Relaxed structures: BaSbAs

In BaSbAs at 4.5 GPa, every As atom was replaced by P or Bi. Each began in the structure of BaSbAs, and the atoms and the lattice relaxed at 4.5 GPa within its symmetry.

BaSbAs (Cmmm), at 4.5 GPa, relaxed in r2SCAN:
{"group": "Cmmm", "cell": {"a": 4.26, "b": 19.069, "c": 4.375}, "sites": [["As", "4j", 0, 0.2832, 0.5], ["Ba", "4i", 0, 0.1479, 0], ["Sb", "2b", 0, 0.5, 0], ["Sb", "2d", 0, 0, 0.5]]}

BaSbAs (Cmmm), at 4.5 GPa, relaxed in PBEsol:
{"group": "Cmmm", "cell": {"a": 4.205, "b": 18.536, "c": 4.35}, "sites": [["As", "4j", 0, 0.2853, 0.5], ["Ba", "4i", 0, 0.1484, 0], ["Sb", "2b", 0, 0.5, 0], ["Sb", "2d", 0, 0, 0.5]]}

BaSbP (Cmmm), at 4.5 GPa, relaxed in r2SCAN:
{"group": "Cmmm", "cell": {"a": 4.06, "b": 19.022, "c": 4.373}, "sites": [["Ba", "4i", 0, 0.151, 0], ["P", "4j", 0, 0.2786, 0.5], ["Sb", "2b", 0, 0.5, 0], ["Sb", "2d", 0, 0, 0.5]]}

BaSbP (Cmmm), at 4.5 GPa, relaxed in PBEsol:
{"group": "Cmmm", "cell": {"a": 4.018, "b": 18.572, "c": 4.332}, "sites": [["Ba", "4i", 0, 0.1516, 0], ["P", "4j", 0, 0.2796, 0.5], ["Sb", "2b", 0, 0.5, 0], ["Sb", "2d", 0, 0, 0.5]]}

BaSbBi (Cmmm), at 4.5 GPa, relaxed in r2SCAN:
{"group": "Cmmm", "cell": {"a": 4.491, "b": 18.161, "c": 4.82}, "sites": [["Ba", "4i", 0, 0.1411, 0], ["Bi", "4j", 0, 0.3059, 0.5], ["Sb", "2b", 0, 0.5, 0], ["Sb", "2d", 0, 0, 0.5]]}

BaSbBi (Cmmm), at 4.5 GPa, relaxed in PBEsol:
{"group": "Cmmm", "cell": {"a": 4.49, "b": 16.981, "c": 4.827}, "sites": [["Ba", "4i", 0, 0.1446, 0], ["Bi", "4j", 0, 0.312, 0.5], ["Sb", "2b", 0, 0.5, 0], ["Sb", "2d", 0, 0, 0.5]]}
